Relaxed structures: TaNiCuZn

In TaNiCuZn, one Zn atom in 8 was replaced by Al, Co or Au. All runs used one cell of 32 atoms, in which the atoms and the lattice relaxed.

TaNiCuZn (F-43m), relaxed in PBEsol:
{"group": "F-43m", "cell": {"a": 5.924}, "sites": [["Cu", "4c", 0.25, 0.25, 0.25], ["Ni", "4d", 0.25, 0.25, 0.75], ["Ta", "4a", 0, 0, 0], ["Zn", "4b", 0, 0, 0.5]]}

TaNiCuZn (F-43m), relaxed in r2SCAN+rVV10:
{"group": "F-43m", "cell": {"a": 5.925}, "sites": [["Cu", "4c", 0.25, 0.25, 0.25], ["Ni", "4d", 0.25, 0.25, 0.75], ["Ta", "4a", 0, 0, 0], ["Zn", "4b", 0, 0, 0.5]]}

TaNiCuZn (F-43m), relaxed in HSE06:
{"group": "F-43m", "cell": {"a": 5.967}, "sites": [["Cu", "4c", 0.25, 0.25, 0.25], ["Ni", "4d", 0.25, 0.25, 0.75], ["Ta", "4a", 0, 0, 0], ["Zn", "4b", 0, 0, 0.5]]}

Al substituting for Zn in TaNiCuZn (F-43m), 1 in 8, relaxed in r2SCAN:
{"group": "F-43m", "cell": {"a": 11.899}, "sites": [["Al", "4d", 0.25, 0.25, 0.75], ["Cu", "16e", 0.1245, 0.1245, 0.3755], ["Cu", "16e", 0.1248, 0.1248, 0.8752], ["Ni", "16e", 0.1247, 0.1247, 0.1247], ["Ni", "16e", 0.127, 0.127, 0.627], ["Ta", "4a", 0, 0, 0], ["Ta", "4b", 0, 0, 0.5], ["Ta", "24g", 0.0011, 0.25, 0.25], ["Zn", "4c", 0.25, 0.25, 0.25], ["Zn", "24f", 0, 0, 0.2503]]}

Al substituting for Zn in TaNiCuZn (F-43m), 1 in 8, relaxed in PBEsol:
{"group": "F-43m", "cell": {"a": 11.859}, "sites": [["Al", "4d", 0.25, 0.25, 0.75], ["Cu", "16e", 0.1245, 0.1245, 0.3755], ["Cu", "16e", 0.1248, 0.1248, 0.8752], ["Ni", "16e", 0.1247, 0.1247, 0.1247], ["Ni", "16e", 0.1269, 0.1269, 0.6269], ["Ta", "4a", 0, 0, 0], ["Ta", "4b", 0, 0, 0.5], ["Ta", "24g", 0.0012, 0.25, 0.25], ["Zn", "4c", 0.25, 0.25, 0.25], ["Zn", "24f", 0, 0, 0.2503]]}

Al substituting for Zn in TaNiCuZn (F-43m), 1 in 8, relaxed in r2SCAN+rVV10:
{"group": "F-43m", "cell": {"a": 11.86}, "sites": [["Al", "4d", 0.25, 0.25, 0.75], ["Cu", "16e", 0.1245, 0.1245, 0.3755], ["Cu", "16e", 0.1248, 0.1248, 0.8752], ["Ni", "16e", 0.1247, 0.1247, 0.1247], ["Ni", "16e", 0.1269, 0.1269, 0.6269], ["Ta", "4a", 0, 0, 0], ["Ta", "4b", 0, 0, 0.5], ["Ta", "24g", 0.0012, 0.25, 0.25], ["Zn", "4c", 0.25, 0.25, 0.25], ["Zn", "24f", 0, 0, 0.2503]]}

Co substituting for Zn in TaNiCuZn (F-43m), 1 in 8, spin-polarized, relaxed in r2SCAN:
{"group": "F-43m", "cell": {"a": 11.875}, "sites": [["Co", "4d", 0.25, 0.25, 0.75], ["Cu", "16e", 0.1234, 0.1234, 0.8766], ["Cu", "16e", 0.1263, 0.1263, 0.3737], ["Ni", "16e", 0.1237, 0.1237, 0.6237], ["Ni", "16e", 0.1251, 0.1251, 0.1251], ["Ta", "4a", 0, 0, 0], ["Ta", "4b", 0, 0, 0.5], ["Ta", "24g", 0.0044, 0.25, 0.75], ["Zn", "4c", 0.25, 0.25, 0.25], ["Zn", "24f", 0, 0, 0.2502]]}

Co substituting for Zn in TaNiCuZn (F-43m), 1 in 8, spin-polarized, relaxed in PBEsol:
{"group": "F-43m", "cell": {"a": 11.826}, "sites": [["Co", "4d", 0.25, 0.25, 0.75], ["Cu", "16e", 0.1237, 0.1237, 0.8763], ["Cu", "16e", 0.1264, 0.1264, 0.3736], ["Ni", "16e", 0.1233, 0.1233, 0.6233], ["Ni", "16e", 0.1251, 0.1251, 0.1251], ["Ta", "4a", 0, 0, 0], ["Ta", "4b", 0, 0, 0.5], ["Ta", "24g", 0.0053, 0.25, 0.75], ["Zn", "4c", 0.25, 0.25, 0.25], ["Zn", "24f", 0, 0, 0.2502]]}

Co substituting for Zn in TaNiCuZn (F-43m), 1 in 8, spin-polarized, relaxed in r2SCAN+rVV10:
{"group": "F-43m", "cell": {"a": 11.835}, "sites": [["Co", "4d", 0.25, 0.25, 0.75], ["Cu", "16e", 0.1234, 0.1234, 0.8766], ["Cu", "16e", 0.1262, 0.1262, 0.3738], ["Ni", "16e", 0.1236, 0.1236, 0.6236], ["Ni", "16e", 0.1251, 0.1251, 0.1251], ["Ta", "4a", 0, 0, 0], ["Ta", "4b", 0, 0, 0.5], ["Ta", "24g", 0.0044, 0.25, 0.75], ["Zn", "4c", 0.25, 0.25, 0.25], ["Zn", "24f", 0, 0, 0.2502]]}

Au substituting for Zn in TaNiCuZn (F-43m), 1 in 8, relaxed in r2SCAN:
{"group": "F-43m", "cell": {"a": 11.922}, "sites": [["Au", "4d", 0.25, 0.25, 0.75], ["Cu", "16e", 0.1223, 0.1223, 0.8777], ["Cu", "16e", 0.1253, 0.1253, 0.3747], ["Ni", "16e", 0.1212, 0.1212, 0.6212], ["Ni", "16e", 0.1253, 0.1253, 0.1253], ["Ta", "4a", 0, 0, 0], ["Ta", "4b", 0, 0, 0.5], ["Ta", "24g", 0.0004, 0.25, 0.75], ["Zn", "4c", 0.25, 0.25, 0.25], ["Zn", "24f", 0, 0, 0.25]]}

Au substituting for Zn in TaNiCuZn (F-43m), 1 in 8, relaxed in PBEsol:
{"group": "F-43m", "cell": {"a": 11.881}, "sites": [["Au", "4d", 0.25, 0.25, 0.75], ["Cu", "16e", 0.1223, 0.1223, 0.8777], ["Cu", "16e", 0.1253, 0.1253, 0.3747], ["Ni", "16e", 0.1212, 0.1212, 0.6212], ["Ni", "16e", 0.1253, 0.1253, 0.1253], ["Ta", "4a", 0, 0, 0], ["Ta", "4b", 0, 0, 0.5], ["Ta", "24g", 0.0005, 0.25, 0.75], ["Zn", "4c", 0.25, 0.25, 0.25], ["Zn", "24f", 0, 0, 0.25]]}

Au substituting for Zn in TaNiCuZn (F-43m), 1 in 8, relaxed in r2SCAN+rVV10:
{"group": "F-43m", "cell": {"a": 11.882}, "sites": [["Au", "4d", 0.25, 0.25, 0.75], ["Cu", "16e", 0.1223, 0.1223, 0.8777], ["Cu", "16e", 0.1253, 0.1253, 0.3747], ["Ni", "16e", 0.1212, 0.1212, 0.6212], ["Ni", "16e", 0.1253, 0.1253, 0.1253], ["Ta", "4a", 0, 0, 0], ["Ta", "4b", 0, 0, 0.5], ["Ta", "24g", 0.0004, 0.25, 0.75], ["Zn", "4c", 0.25, 0.25, 0.25], ["Zn", "24f", 0, 0, 0.25]]}

Au substituting for Zn in TaNiCuZn (F-43m), 1 in 8, relaxed in HSE06:
{"group": "F-43m", "cell": {"a": 11.963}, "sites": [["Au", "4d", 0.25, 0.25, 0.75], ["Cu", "16e", 0.1225, 0.1225, 0.8775], ["Cu", "16e", 0.1253, 0.1253, 0.3747], ["Ni", "16e", 0.1213, 0.1213, 0.6213], ["Ni", "16e", 0.1253, 0.1253, 0.1253], ["Ta", "4a", 0, 0, 0], ["Ta", "4b", 0, 0, 0.5], ["Ta", "24g", 0.0007, 0.25, 0.75], ["Zn", "4c", 0.25, 0.25, 0.25], ["Zn", "24f", 0, 0, 0.2501]]}
